NbW4S9Te (R3m)

NbW4S9Te was derived from TaW4S9Te (R3m; itself made from WS2 by substitution) by replacing Ta by Nb.

How was it computed?
The geometry is from r2SCAN+D3(BJ) (VASP, 500 eV cutoff) under symmetry constraints.

Computing times, on virtual CPUs of a shared Intel Xeon server
Method | k-points | One run
r2SCAN+D3(BJ) (VASP) | 10×10×10 | not given
PBEsol+DMFT (w2dynamics) | 12×12×12 | 43 min on 16 CPUs
One run is the wall time to compute the 15-atom cell from scratch, at fixed geometry with those k-points, plus any analysis of its bands, orbitals and charges, which differs between methods. DMFT's k-points and times are for primitive cells, which can have fewer atoms, and one run covers its bands and all the iterations of its loop.

The formation energy's elemental references include the S8 molecule. The density of states is a broadened average over interpolated bands, and can be 20% or more from the value at the Fermi level itself.

What does the calculation predict?
Property | r2SCAN+D3(BJ)
Formation energy (eV/atom) | −0.916
Volume per atom (Å³) | 18.75
Density of states within 0.4 eV of E_F (states/eV per atom) | 0.17

It has no band gap in r2SCAN+D3(BJ), and the states at the Fermi level are mainly Nb d and S p. Dynamical mean-field theory (PBEsol+DMFT in w2dynamics; U = 3 eV and J = 0.48 eV on Nb d; a static U of 3 eV on S p and 2 eV on Te p) describes the paramagnet at 600 K. Such results depend on U and J, and some true Mott insulators stay metals. The paramagnet is a Fermi liquid. It has a mass enhancement of 1.1 and no large unscreened d moment.

Where are the atoms?
The crystal is trigonal (R3m). Its primitive cell in extended XYZ format, in Å:
15
Lattice="-3.2352 0 0 1.6176 -2.8018 0 1.6176 0.9339 31.0362" pbc="T T T"
S 0 0 11.003
S 0 0 14.077
S 1.618 -0.934 17.098
S 1.618 -0.934 20.172
S 0 -1.868 23.133
S 0 -1.868 26.298
S 0 0 29.245
S -1.618 -0.934 1.286
S 0 -1.868 8.023
Te 0 -1.868 4.569
Nb 1.618 -0.934 24.715
W 0 0 18.635
W 0 -1.868 30.785
W -1.618 -0.934 6.519
W 0 -1.868 12.54